Crystal record: Ta2Nb3W (R-3m)

This crystal was derived from TaV2 (Fd-3m) by replacing 75% of the V by Nb in an ordered pattern, then replacing V by W.

How was it computed?
Structure relaxed by r2SCAN in our DFT code. Also run on that structure: RPA@r2SCAN (VASP). Relaxed separately: the hybrid HSE06 (our DFT code) and PBEsol (our DFT code).

Computing times, on virtual CPUs of a shared AMD EPYC server
Method | k-points | One run
r2SCAN (our DFT code) | 8×8×8 | 52 s on 1 CPU
r2SCAN (GPAW) | 8×8×8 | not given
PBEsol (our DFT code) | 8×8×8 | 38 s on 1 CPU
LAK (VASP) | 8×8×8 | not given
mBEEF (VASP) | 8×8×8 | not given
HSE06 (our DFT code) | 7×7×7 | 51 s on 4 CPUs
RPA@r2SCAN (VASP) | n/a | not given
PBEsol+DMFT (w2dynamics) | 8×8×8 | not given
One run is the wall time to compute the 6-atom cell from scratch, at fixed geometry with those k-points, plus any analysis of its bands, orbitals and charges, which differs between methods. The RPA's time for a cell covers about twenty starts of its program, on the primitive cell and several k-meshes, which count as one run. DMFT's k-points and times are for primitive cells, which can have fewer atoms, and one run covers its bands and all the iterations of its loop.

The RPA's numerical error is about 5 meV per atom in a crystal with a clear gap and 15 in one without, or at times three times that, so it doesn't resolve smaller differences. HSE06 tends to make a metal's bands too wide and its moments too large, so a GGA is often nearer to measurement. The density of states is a broadened average over interpolated bands, and can be 20% or more from the value at the Fermi level itself.

What does the calculation predict?
Property | Method and value
Formation energy (eV/atom) | r2SCAN gives 0.067, HSE06 gives 0.007, PBEsol gives 0.089, RPA@r2SCAN gives 0.096
Volume per atom (Å³) | r2SCAN gives 18.23, HSE06 gives 18.09, PBEsol gives 17.85
Bulk modulus (GPa) | HSE06 gives 217, PBEsol gives 211
Density of states at E_F (states/eV per atom) | r2SCAN gives 0.35, HSE06 gives 0.22, PBEsol gives 0.44
Shear modulus (GPa) | HSE06 gives 88, PBEsol gives 75
Debye temperature from elasticity (K) | HSE06 gives 335, PBEsol gives 310

It has no band gap in r2SCAN, and the states at the Fermi level are mainly Nb d and Ta d. It has none in HSE06 either. Dynamical mean-field theory (PBEsol+DMFT in w2dynamics; U = 3 eV and J = 0.48 eV on Nb d) describes the paramagnet at 600 K. Such results depend on U and J. The paramagnet is a Fermi liquid. It has a mass enhancement of 1.0 and no large unscreened d moment.

What is known of its stability?
At 0 K, r2SCAN finds no imaginary vibration at the zone centre. In r2SCAN it is unstable against its elements.

Where are the atoms?
{"space_group": "R-3m (No. 166, hexagonal axes)", "abc_angstrom": [5.374, 5.374, 13.118], "angles": [90, 90, 120], "sites": [["W", "3a", 0, 0, 0], ["Nb", "9d", 0, 0.5, 0.5], ["Ta", "6c", 0, 0, 0.3744]]}